Relaxed structures: CaGe2As2

Sheets with different numbers of (0001) layers were taken from layered CaGe2As2, stacked as in the bulk. Indices refer to the conventional cell of the ordered crystal (R-3m). Each sheet stands free in vacuum, and its atoms and in-plane lattice relaxed.

CaGe2As2 (R-3m), relaxed in rVV10:
{"group": "R-3m", "cell": {"a": 4.022, "c": 25.613}, "sites": [["As", "6c", 0, 0, 0.4079], ["Ca", "3a", 0, 0, 0], ["Ge", "6c", 0, 0, 0.2089]]}

A sheet of CaGe2As2 (R-3m), 1 layer, relaxed in r2SCAN+rVV10:
5
Lattice="3.8512 0 0 -1.9256 3.3352 0 0 0 19.372" pbc="T T F"
Ge 0 2.223 6.445
As 1.926 1.112 7.737
Ca 0 0 9.686
As 0 2.223 11.635
Ge 1.926 1.112 12.927

A sheet of CaGe2As2 (R-3m), 1 layer, relaxed in rVV10:
5
Lattice="3.9385 0 0 -1.9693 3.4109 0 0 0 19.372" pbc="T T F"
Ge 0 2.274 6.412
As 1.969 1.137 7.74
Ca 0 0 9.686
As 0 2.274 11.632
Ge 1.969 1.137 12.96

A sheet of CaGe2As2 (R-3m), 2 layers, relaxed in r2SCAN+rVV10:
10
Lattice="3.8965 0 0 -1.9483 3.3745 0 0 0 27.9098" pbc="T T F"
Ge 0 2.25 6.581
As 1.948 1.125 7.864
Ca 0 0 9.791
As 0 2.25 11.724
Ge 1.948 1.125 12.971
Ge 0 0 14.938
As 0 2.25 16.185
Ca 1.948 1.125 18.119
As 0 0 20.046
Ge 0 2.25 21.329

A sheet of CaGe2As2 (R-3m), 2 layers, relaxed in rVV10:
10
Lattice="3.9825 0 0 -1.9913 3.449 0 0 0 27.9098" pbc="T T F"
Ge 0 2.299 6.406
As 1.991 1.15 7.724
Ca 0 0 9.648
As 0 2.299 11.579
Ge 1.991 1.15 12.865
Ge 0 0 15.045
As 0 2.299 16.331
Ca 1.991 1.15 18.262
As 0 0 20.186
Ge 0 2.299 21.504

A sheet of CaGe2As2 (R-3m), 3 layers, relaxed in r2SCAN+rVV10:
15
Lattice="3.9097 0 0 -1.9548 3.3859 0 0 0 36.4476" pbc="T T F"
Ge 0 2.257 6.715
As 1.955 1.129 7.995
Ca 0 0 9.917
As 0 2.257 11.846
Ge 1.955 1.129 13.089
Ge 0 0 15.057
As 0 2.257 16.3
Ca 1.955 1.129 18.224
As 0 0 20.147
Ge 0 2.257 21.391
Ge 1.955 1.129 23.358
As 0 0 24.602
Ca 0 2.257 26.53
As 1.955 1.129 28.453
Ge 0 0 29.733

A sheet of CaGe2As2 (R-3m), 3 layers, relaxed in rVV10:
15
Lattice="3.9967 0 0 -1.9983 3.4612 0 0 0 36.4476" pbc="T T F"
Ge 0 2.307 6.405
As 1.998 1.154 7.719
Ca 0 0 9.639
As 0 2.307 11.563
Ge 1.998 1.154 12.846
Ge 0 0 15.022
As 0 2.307 16.305
Ca 1.998 1.154 18.224
As 0 0 20.143
Ge 0 2.307 21.426
Ge 1.998 1.154 23.602
As 0 0 24.884
Ca 0 2.307 26.809
As 1.998 1.154 28.728
Ge 0 0 30.043
